Monoclinic Ca3Tl4Al2 from first principles

Ca3Tl4Al2 was built from Ca3Ga4Al2 (C2/m) by replacing Ga by Tl.

Method
VASP relaxed the cell in PBEsol, with PBE PAW potentials (Al, Ca_sv, Tl_d), a 450 eV cutoff, Gaussian smearing of 0.1 eV. A copy was also relaxed with the machine-learned potential PET-MAD-S 1.6, r2SCAN (VASP) and MS-PBEl (VASP).

Computing times, on virtual CPUs of a shared Intel Xeon server
Method | k-points | One run
PBEsol (VASP) | 9×9×4 | 4.2 min on 2 CPUs
r2SCAN (VASP) | 9×9×4 | 2.8 min on 12 CPUs
MS-PBEl (VASP) | 9×9×4 | 3.5 min on 12 CPUs
PET-MAD-S 1.6 | n/a | under 1 s on 1 CPU
One run is the wall time to compute the 9-atom cell from scratch, at fixed geometry with those k-points, plus any analysis of its bands, orbitals and charges, which differs between methods.

MS-PBEl is a meta-GGA “made simple”, meant for molecules on metals. The density of states is a broadened average over interpolated bands, and can be 20% or more from the value at the Fermi level itself.

Structure
The crystal is monoclinic (C2/m). Its primitive cell in POSCAR format:
Ca3Tl4Al2
1.0
5.6721 -2.4365 -0.4291
5.6721 2.4365 -0.4291
-3.447 0 8.5715
Al Ca Tl
2 3 4
Direct
0.3881 0.3881 0.7215
0.6119 0.6119 0.2785
0 0 0
0.3375 0.3375 0.3257
0.6625 0.6625 0.6743
0.0967 0.0967 0.4245
0.9033 0.9033 0.5755
0.3194 0.3194 0.9786
0.6806 0.6806 0.0214

Properties
Property | PBEsol | PET-MAD-S 1.6 | r2SCAN | MS-PBEl
Formation energy (eV/atom) | −0.298 | −0.317 | n/a | −0.304
Volume per atom (Å³) | 25.52 | 26.40 | 26.37 | 26.87
Bulk modulus (GPa) | n/a | 40 | n/a | n/a
Density of states at E_F (states/eV per atom) | 0.43 | n/a | 0.37 | 0.41

It has no band gap in PBEsol, and the states at the Fermi level are mainly Tl p and Ca d. SOGGA11 in the program VASP has no result, as it relaxes the crystal to another structure.

Stability
At 0 K, PET-MAD-S 1.6 finds no imaginary vibration in a supercell of 36 atoms.